Relaxed structures: In3GaSe4

Sheets with different numbers of (001) layers were taken from layered In3GaSe4, stacked as in the bulk. Indices refer to the conventional cell of the ordered crystal (Pm). On the hexagonal axes of the simpler crystal in which Ga and In aren't told apart, (001) is of the type {0001}. Each sheet stands free in vacuum, and its atoms and in-plane lattice relaxed.

In3GaSe4 (Pm), relaxed in PBE+D3(BJ) (GPAW):
{"group": "Pm", "cell": {"a": 6.868, "b": 3.957, "c": 16.419, "beta": 90.07}, "sites": [["Ga", "1a", 0.9946, 0, 0.4145], ["Ga", "1b", 0.1642, 0.5, 0.9149], ["In", "1a", 0.6678, 0, 0.0855], ["In", "1a", 0.6696, 0, 0.9174], ["In", "1a", 0.9961, 0, 0.5753], ["In", "1b", 0.1664, 0.5, 0.0756], ["In", "1b", 0.5016, 0.5, 0.5855], ["In", "1b", 0.5034, 0.5, 0.4174], ["Se", "1a", 0.3202, 0, 0.8453], ["Se", "1a", 0.3279, 0, 0.1594], ["Se", "1a", 0.6722, 0, 0.6637], ["Se", "1a", 0.6792, 0, 0.339], ["Se", "1b", 0.1535, 0.5, 0.3463], ["Se", "1b", 0.1604, 0.5, 0.6577], ["Se", "1b", 0.8411, 0.5, 0.1625], ["Se", "1b", 0.8483, 0.5, 0.8401]]}

A sheet of In3GaSe4 (Pm), 1 layer, relaxed in PBE+D3(BJ) (GPAW):
8
Lattice="3.9495 0 0 0 6.8503 0 0 0 18.3049" pbc="T T F"
Se 1.975 5.756 6.466
Se 0 2.24 6.576
In 0 4.588 7.761
In 1.975 1.118 7.939
In 0 4.606 10.527
Ga 1.975 1.111 10.578
Se 0 2.203 11.705
Se 1.975 5.809 11.836

A sheet of In3GaSe4 (Pm), 2 layers, relaxed in PBE+D3(BJ) (GPAW):
16
Lattice="3.9528 0 0 0 6.8581 0 0 0 26.5555" pbc="T T F"
Se 1.976 5.766 6.468
Se 0 2.245 6.566
In 0 4.591 7.754
In 1.976 1.127 7.931
In 0 4.603 10.519
Ga 1.976 1.12 10.57
Se 0 2.205 11.705
Se 1.976 5.817 11.809
Se 0 4.617 14.723
Se 1.976 1.111 14.822
In 1.976 3.452 16.012
In 0 6.842 16.175
In 1.976 3.474 18.776
Ga 0 6.833 18.815
Se 1.976 1.065 19.943
Se 0 4.681 20.078
